Relaxed structures: Fe3O4

In Fe3O4, one Fe atom in 12 (6-fold site) was replaced by In, Sb or Pb. All runs used one cell of 28 atoms, in which the atoms and the lattice relaxed.

In substituting for Fe (6-fold site) in Fe3O4 (I41/amd), 1 in 12, spin-polarized, relaxed in r2SCAN:
28
Lattice="-3.0012 -3.0484 -4.275 -2.996 -2.991 4.2308 -5.9974 6.0398 0.0371" pbc="T T T"
O -7.553 1.548 -4.181
Fe -4.521 -4.496 -2.116
O -6.016 -3.109 -2.084
O -6.006 0.035 -2.096
O -9.012 0.089 -2.119
Fe -7.498 1.496 -2.121
O -5.984 2.903 -2.123
O -8.99 2.957 -2.145
Fe -3.002 -1.512 -1.077
O -7.431 -4.51 -0.092
O -4.568 -4.506 -0.07
O -7.443 1.443 -0.061
O -4.545 1.435 -0.075
Fe -6.007 -5.955 -0.038
Fe -5.997 -3.02 -0.024
O -7.426 -1.533 0.022
O -4.564 -1.529 0.044
Fe -5.988 -0.084 -0.01
In -5.997 3.02 0.017
O -1.453 -1.435 0.071
Fe -9 1.535 1.07
Fe -2.995 1.512 1.074
O -5.979 -2.93 2.036
Fe -7.474 -1.543 2.068
Fe -4.497 -1.495 2.114
O -6.011 -0.053 2.068
O -2.982 -2.938 2.159
Fe -5.991 1.514 3.194

In substituting for Fe (6-fold site) in Fe3O4 (I41/amd), 1 in 12, spin-polarized, relaxed in PBEsol (doubtful: the cells may be in different spin or electronic states, so their differences needn't come from the stated change):
28
Lattice="-2.9625 -3.0053 -4.2195 -2.9427 -2.9428 4.1612 -5.8978 5.9409 0.0304" pbc="T T T"
O -7.39 1.519 -4.029
Fe -5.912 -1.489 -3.152
Fe -4.456 -4.398 -2.062
O -8.775 0.134 -2.07
O -6.044 0.108 -2.117
Fe -7.381 1.466 -2.101
O -8.718 2.824 -2.086
O -5.987 2.799 -2.133
O -5.921 -2.998 -1.962
Fe -8.831 -1.517 -1.075
Fe -2.952 -1.52 -1.081
O -7.372 1.413 -0.174
O -7.262 -4.34 -0.064
Fe -5.906 -0.108 -0.053
O -4.461 1.363 -0.109
Fe -5.901 -5.843 -0.019
O -4.558 -4.318 -0.033
Fe -5.903 -2.976 -0.036
O -7.249 -1.634 -0.039
O -4.544 -1.612 -0.008
In -5.9 2.969 0.008
O -1.44 -1.367 0.095
Fe -8.873 1.506 1.033
O -5.886 -2.954 1.89
Fe -7.351 -1.553 1.989
O -5.962 -0.046 1.994
Fe -4.422 -1.473 2.074
O -8.78 3.041 2.184

In substituting for Fe (6-fold site) in Fe3O4 (I41/amd), 1 in 12, spin-polarized, relaxed in HSE06:
28
Lattice="-2.9981 -3.0559 -4.2901 -2.9956 -3.0006 4.2492 -5.9878 6.0508 0.0376" pbc="T T T"
Fe -5.977 -1.548 -3.168
O -2.997 -3.036 -2.236
Fe -4.508 -4.539 -2.138
O -6.002 -3.113 -2.058
O -5.992 -0.023 -2.056
O -9.002 0.062 -2.136
Fe -7.488 1.496 -2.127
O -5.974 2.93 -2.119
Fe -3.012 -1.511 -1.124
Fe -6 -6.005 -0.051
O -7.39 -4.519 -0.027
O -4.602 -4.51 -0.021
Fe -5.992 -3.03 -0.021
O -7.383 -1.55 -0.021
O -4.594 -1.541 -0.015
O -10.534 -1.444 0.001
O -1.46 -1.429 0
Fe -5.985 -0.054 0.009
O -7.438 1.435 -0.006
O -4.531 1.426 -0.002
In -5.989 3.024 0.018
Fe -9 1.524 1.098
O -5.982 -2.947 2.016
Fe -7.477 -1.521 2.095
Fe -4.493 -1.502 2.124
O -5.996 0.005 2.054
O -2.99 -3.008 2.194
Fe -5.974 1.523 3.187

Sb substituting for Fe (6-fold site) in Fe3O4 (I41/amd), 1 in 12, spin-polarized, relaxed in r2SCAN:
28
Lattice="-3.05 -3.0684 -4.3263 -2.998 -2.998 4.2399 -5.9476 5.9668 0.0136" pbc="T T T"
Fe -6.046 -1.537 -3.221
Fe -7.514 1.43 -2.16
O -9.004 2.823 -2.229
Fe -4.64 -4.488 -2.093
O -6.101 -3.11 -2.129
O -6.021 0.037 -2.09
O -5.99 2.89 -1.989
Fe -3.031 -1.571 -1.113
Fe -6.068 -5.916 -0.073
O -7.513 -4.522 -0.132
O -10.506 1.382 -0.071
O -7.36 1.52 -0.051
O -4.612 1.513 -0.05
Fe -6.039 -3.05 -0.045
O -4.562 -1.582 0.039
O -7.52 -1.519 -0.01
Fe -6.008 -0.19 -0.022
Sb -5.988 2.964 0.003
O -7.363 4.415 0.057
O -4.615 4.408 0.057
Fe -8.999 1.502 1.08
O -5.975 -2.995 2.037
Fe -7.437 -1.619 1.998
O -6.049 -0.119 2.02
O -5.985 3.038 1.995
Fe -4.512 -1.519 2.117
O -2.977 -2.92 2.211
Fe -5.976 1.424 3.163

Sb substituting for Fe (6-fold site) in Fe3O4 (I41/amd), 1 in 12, spin-polarized, relaxed in PBEsol (doubtful: the cells may be in different spin or electronic states, so their differences needn't come from the stated change):
28
Lattice="-3.02 -3.0597 -4.2988 -2.9757 -2.9757 4.2083 -5.9629 6.0027 0.0281" pbc="T T T"
Fe -6.021 -1.502 -3.194
O -8.973 2.865 -2.193
Fe -4.599 -4.451 -2.086
O -6.048 -3.079 -2.124
O -6.02 0.073 -2.08
Fe -7.497 1.469 -2.137
O -5.996 2.924 -1.998
Fe -3.008 -1.563 -1.107
Fe -6.028 -5.88 -0.066
O -7.464 -4.496 -0.121
O -4.536 -4.528 -0.075
Fe -6.003 -3.019 -0.046
O -7.471 -1.513 -0.018
O -4.54 -1.545 0.028
Fe -5.978 -0.162 -0.028
O -7.375 1.544 -0.047
O -4.61 1.534 -0.05
Sb -5.986 2.998 0.013
O -7.362 4.463 0.075
O -4.598 4.453 0.072
Fe -8.984 1.561 1.084
O -5.957 -2.961 2.031
Fe -7.406 -1.59 1.993
O -6.016 -0.079 2.024
O -5.977 3.074 2.023
Fe -4.492 -1.49 2.103
O -2.969 -2.903 2.182
Fe -5.965 1.461 3.149

Sb substituting for Fe (6-fold site) in Fe3O4 (I41/amd), 1 in 12, spin-polarized, relaxed in HSE06:
28
Lattice="-3.1177 -3.1143 -4.4066 -2.9875 -2.9875 4.2251 -5.9616 5.9599 -0.0012" pbc="T T T"
Fe -6.12 -1.583 -3.313
O -3.137 -3.117 -2.289
O -6.042 -0.059 -2.18
Fe -7.571 1.392 -2.235
Fe -4.673 -4.575 -2.145
O -5.959 2.817 -1.999
Fe -3.062 -1.593 -1.158
Fe -6.062 -5.964 -0.18
O -10.576 1.334 -0.176
Fe -6.085 -3.079 -0.121
O -7.558 -1.533 -0.069
Fe -6.106 -0.201 -0.065
O -7.31 1.465 -0.088
O -4.581 -1.559 0.009
O -4.583 1.543 -0.016
Sb -6.012 2.949 -0.032
O -7.441 4.358 -0.047
O -4.715 4.435 0.024
Fe -9.074 1.532 1.026
Fe -7.495 -1.589 1.899
O -6.066 3.083 1.936
O -6 -2.979 2.017
O -5.995 -0.209 1.972
Fe -4.526 -1.523 2.081
O -3.05 -0.069 2.146
O -3.057 -2.839 2.19
Fe -5.941 1.381 3.135
O -4.469 -1.489 4.154

Pb substituting for Fe (6-fold site) in Fe3O4 (I41/amd), 1 in 12, spin-polarized, relaxed in r2SCAN:
{"group": "P2/m", "cell": {"a": 6.097, "b": 6.024, "c": 8.548, "beta": 90.85}, "sites": [["Fe", "1b", 0, 0.5, 0], ["Fe", "1e", 0.5, 0.5, 0], ["Fe", "1g", 0.5, 0, 0.5], ["Fe", "2m", 0.2512, 0, 0.8797], ["Fe", "2n", 0.2523, 0.5, 0.6288], ["Fe", "4o", 0.2594, 0.2561, 0.2404], ["O", "2m", 0.0231, 0, 0.2366], ["O", "2m", 0.4942, 0, 0.2538], ["O", "2n", 0.0139, 0.5, 0.2463], ["O", "2n", 0.492, 0.5, 0.2392], ["O", "4o", 0.2512, 0.2675, 0.0032], ["O", "4o", 0.2682, 0.2523, 0.4885], ["Pb", "1c", 0, 0, 0.5]]}

Pb substituting for Fe (6-fold site) in Fe3O4 (I41/amd), 1 in 12, spin-polarized, relaxed in PBEsol (doubtful: the cells may be in different spin or electronic states, so their differences needn't come from the stated change):
{"group": "P2/m", "cell": {"a": 6.057, "b": 5.888, "c": 8.384, "beta": 90.82}, "sites": [["Fe", "1b", 0, 0.5, 0], ["Fe", "1e", 0.5, 0.5, 0], ["Fe", "1g", 0.5, 0, 0.5], ["Fe", "2m", 0.2547, 0, 0.8751], ["Fe", "2n", 0.2567, 0.5, 0.63], ["Fe", "4o", 0.264, 0.2559, 0.2385], ["O", "2m", 0.0313, 0, 0.2263], ["O", "2m", 0.4972, 0, 0.7291], ["O", "2n", 0.0192, 0.5, 0.2539], ["O", "2n", 0.5, 0.5, 0.2257], ["O", "4o", 0.2698, 0.2756, 0.9978], ["O", "4o", 0.288, 0.2424, 0.4922], ["Pb", "1c", 0, 0, 0.5]]}
